Relaxed structures: Co2TeO3Cl2

Sheets with different numbers of (001) layers were taken from layered Co2TeO3Cl2, stacked as in the bulk. Each sheet stands free in vacuum, and its atoms and in-plane lattice relaxed.

Co2TeO3Cl2 (P21/m), spin-polarized, relaxed in r2SCAN+rVV10:
{"group": "P2_1/m", "cell": {"a": 5.058, "b": 6.66, "c": 8.05, "beta": 106.12}, "sites": [["Cl", "2e", 0.1589, 0.25, 0.4948], ["Cl", "2e", 0.2596, 0.75, 0.2107], ["Co", "2a", 0, 0, 0], ["Co", "2e", 0.2542, 0.25, 0.7937], ["O", "2e", 0.2566, 0.25, 0.072], ["O", "4f", 0.2403, 0.5398, 0.8401], ["Te", "2e", 0.3982, 0.75, 0.7437]]}

Co2TeO3Cl2 (P21/m), spin-polarized, relaxed in rVV10 (doubtful: it relaxed to a cell whose proportions differ from the given one's by over 8%):
{"group": "P2_1/m", "cell": {"a": 5.036, "b": 6.559, "c": 8.589, "beta": 104.46}, "sites": [["Cl", "2e", 0.1612, 0.25, 0.4852], ["Cl", "2e", 0.2613, 0.75, 0.2089], ["Co", "2a", 0, 0, 0], ["Co", "2e", 0.2113, 0.25, 0.7548], ["O", "2e", 0.2323, 0.25, 0.0855], ["O", "4f", 0.2447, 0.5301, 0.8415], ["Te", "2e", 0.4153, 0.75, 0.752]]}

A sheet of Co2TeO3Cl2 (P21/m), 1 layer, spin-polarized, relaxed in r2SCAN+rVV10:
16
Lattice="6.4428 0 0 0 4.9544 0 0 0 21.5698" pbc="T T F"
Cl 1.611 1.826 6.516
Co 1.611 1.499 8.659
Te 4.832 2.581 8.757
Cl 1.611 4.06 9.133
O 3.449 1.492 9.409
O 6.215 1.492 9.409
O 4.832 3.91 10.11
Co 0 0 10.785
Co 3.221 0 10.785
O 1.611 1.044 11.459
O 0.228 3.462 12.161
O 2.994 3.462 12.161
Cl 4.832 0.894 12.437
Te 1.611 2.374 12.813
Co 4.832 3.455 12.911
Cl 4.832 3.128 15.054

A sheet of Co2TeO3Cl2 (P21/m), 1 layer, spin-polarized, relaxed in rVV10:
16
Lattice="6.4829 0 0 0 5.0387 0 0 0 21.5698" pbc="T T F"
Cl 1.621 1.821 6.422
Co 1.621 1.481 8.573
Te 4.862 2.622 8.725
Cl 1.621 4.121 9.079
O 3.447 1.497 9.376
O 6.278 1.497 9.376
O 4.862 4.013 10.075
Co 0 0 10.785
Co 3.241 0 10.785
O 1.621 1.025 11.495
O 0.205 3.541 12.194
O 3.036 3.541 12.194
Cl 4.862 0.918 12.491
Te 1.621 2.416 12.844
Co 4.862 3.558 12.996
Cl 4.862 3.218 15.148

A sheet of Co2TeO3Cl2 (P21/m), 2 layers, spin-polarized, relaxed in r2SCAN+rVV10:
32
Lattice="6.4871 0 0 0 4.9781 0 0 0 29.8916" pbc="T T F"
Cl 1.622 1.875 6.633
Co 1.622 1.59 8.785
Te 4.865 2.639 8.855
Cl 1.622 4.139 9.194
O 3.479 1.551 9.502
O 6.251 1.551 9.502
O 4.865 3.972 10.212
Co 0.02 0.046 10.858
Co 3.224 0.046 10.858
O 1.622 1.071 11.531
O 0.223 3.461 12.154
O 3.02 3.461 12.154
Cl 4.865 0.898 12.527
Co 4.865 3.436 12.798
Te 1.622 2.43 12.888
Cl 1.622 4.74 14.862
Cl 4.865 3.093 15.03
Te 4.865 0.426 17.003
Co 1.622 4.398 17.094
Cl 1.622 1.958 17.365
O 3.467 4.373 17.737
O 6.264 4.373 17.737
O 4.865 1.785 18.36
Co 3.263 2.81 19.034
Co 6.468 2.81 19.034
O 1.622 3.862 19.68
O 0.236 1.305 20.39
O 3.008 1.305 20.39
Cl 4.865 3.694 20.698
Te 1.622 0.217 21.036
Co 4.865 1.266 21.107
Cl 4.865 0.981 23.258

A sheet of Co2TeO3Cl2 (P21/m), 2 layers, spin-polarized, relaxed in rVV10:
32
Lattice="6.5149 0 0 0 5.0344 0 0 0 29.8916" pbc="T T F"
Cl 1.629 1.842 6.414
Co 1.629 1.533 8.572
Te 4.886 2.63 8.7
Cl 1.629 4.143 9.03
O 3.464 1.518 9.36
O 6.309 1.518 9.36
O 4.886 4.039 10.032
Co 0.015 0.008 10.754
Co 3.243 0.008 10.754
O 1.629 1.001 11.472
O 0.19 3.476 12.083
O 3.068 3.476 12.083
Cl 4.886 0.885 12.484
Te 1.629 2.421 12.826
Co 4.886 3.488 12.845
Cl 1.629 4.81 14.816
Cl 4.886 3.113 15.075
Co 1.629 4.435 17.047
Te 4.886 0.467 17.066
Cl 1.629 2.003 17.408
O 3.447 4.446 17.809
O 6.325 4.446 17.809
O 4.886 1.887 18.42
Co 3.272 2.88 19.138
Co 6.5 2.88 19.138
O 1.629 3.884 19.859
O 0.206 1.371 20.531
O 3.051 1.371 20.531
Cl 4.886 3.779 20.861
Te 1.629 0.258 21.191
Co 4.886 1.355 21.32
Cl 4.886 1.046 23.478
